Relaxed structures: BiSb

In BiSb, a fraction x of the Sb atoms was replaced by As. Every composition used one cell of 8 atoms with 4 of these sites, and the atoms and the lattice relaxed.

Bi2SbAs (Pm), relaxed in PBEsol (VASP):
{"group": "Pm", "cell": {"a": 4.499, "b": 4.301, "c": 6.24, "beta": 93.25}, "sites": [["As", "1a", 0.4628, 0, 0.7678], ["Bi", "1a", 0.5141, 0, 0.2215], ["Bi", "1b", 0.0484, 0.5, 0.7443], ["Sb", "1b", 0.9747, 0.5, 0.2664]]}
